Relaxed structures: ScAlO3

Biaxial strain was applied to ScAlO3 in the (0001) plane. Positive strain is tensile. Indices refer to the conventional cell of the ordered crystal (R3c). The atoms and the rest of the lattice relaxed, so that the only stress is the imposed one.

ScAlO3 (R3c), -1.5% biaxial strain in the (0001) plane, relaxed in PBEsol (VASP):
{"group": "R3c", "cell": {"a": 4.994, "c": 13.303}, "sites": [["Al", "6a", 0, 0, 0.3502], ["O", "18b", 0.062, 0.3472, 0.4216], ["Sc", "6a", 0, 0, 0.1351]]}

ScAlO3 (R3c), +1.5% biaxial strain in the (0001) plane, relaxed in PBEsol (VASP):
{"group": "R3c", "cell": {"a": 5.146, "c": 12.99}, "sites": [["Al", "6a", 0, 0, 0.3516], ["O", "18b", 0.0621, 0.3487, 0.4219], ["Sc", "6a", 0, 0, 0.1327]]}

ScAlO3 (R3c), +3% biaxial strain in the (0001) plane, relaxed in PBEsol (VASP):
{"group": "R3c", "cell": {"a": 5.222, "c": 12.849}, "sites": [["Al", "6a", 0, 0, 0.3522], ["O", "18b", 0.0621, 0.3494, 0.4221], ["Sc", "6a", 0, 0, 0.1317]]}

ScAlO3 (R3c), +3% biaxial strain in the (0001) plane, other dimensions held, relaxed in PBEsol (VASP):
{"group": "R3c", "cell": {"a": 5.222, "c": 13.142}, "sites": [["Al", "6a", 0, 0, 0.352], ["O", "18b", 0.0606, 0.3497, 0.4211], ["Sc", "6a", 0, 0, 0.1346]]}
